Relaxed structures: ScSe5

In ScSe5, every Sc atom was replaced by Y, La or Lu. Each began in the structure of ScSe5, and the atoms and the lattice relaxed within its symmetry.

ScSe5 (Cmcm), relaxed in rev-vdW-DF2 (VASP):
{"group": "Cmcm", "cell": {"a": 3.545, "b": 14.199, "c": 12.242}, "sites": [["Sc", "4c", 0, 0.1783, 0.75], ["Se", "4c", 0, 0.1766, 0.25], ["Se", "8f", 0, 0.2857, 0.564], ["Se", "8f", 0, 0.4476, 0.1539]]}

YSe5 (Cmcm), unstable to distortion according to a learned potential, relaxed in rev-vdW-DF2 (VASP):
{"group": "Cmcm", "cell": {"a": 3.972, "b": 14.878, "c": 11.057}, "sites": [["Se", "4c", 0, 0.2094, 0.25], ["Se", "8f", 0, 0.2785, 0.5727], ["Se", "8f", 0, 0.4737, 0.1391], ["Y", "4c", 0, 0.1339, 0.75]]}

LaSe5 (Cmcm), unstable to distortion according to a learned potential, relaxed in rev-vdW-DF2 (VASP):
{"group": "Cmcm", "cell": {"a": 4.092, "b": 15.489, "c": 10.835}, "sites": [["La", "4c", 0, 0.1331, 0.75], ["Se", "4c", 0, 0.2075, 0.25], ["Se", "8f", 0, 0.2836, 0.5682], ["Se", "8f", 0, 0.482, 0.1381]]}

LuSe5 (Cmcm), relaxed in rev-vdW-DF2 (VASP):
{"group": "Cmcm", "cell": {"a": 3.911, "b": 14.665, "c": 11.15}, "sites": [["Lu", "4c", 0, 0.1367, 0.75], ["Se", "4c", 0, 0.2065, 0.25], ["Se", "8f", 0, 0.277, 0.5741], ["Se", "8f", 0, 0.4696, 0.1398]]}

LuSe5 (Cmcm), held on the lattice of ScSe5, relaxed in r2SCAN+D3(BJ) (VASP):
{"group": "Cmcm", "cell": {"a": 3.538, "b": 14.295, "c": 12.226}, "sites": [["Lu", "4c", 0, 0.1725, 0.75], ["Se", "4c", 0, 0.1785, 0.25], ["Se", "8f", 0, 0.2845, 0.5618], ["Se", "8f", 0, 0.4595, 0.1546]]}

LuSe5 (Cmcm), held on the lattice of ScSe5, relaxed in rev-vdW-DF2 (VASP):
{"group": "Cmcm", "cell": {"a": 3.545, "b": 14.197, "c": 12.24}, "sites": [["Lu", "4c", 0, 0.1752, 0.75], ["Se", "4c", 0, 0.1733, 0.25], ["Se", "8f", 0, 0.2877, 0.5616], ["Se", "8f", 0, 0.4568, 0.153]]}
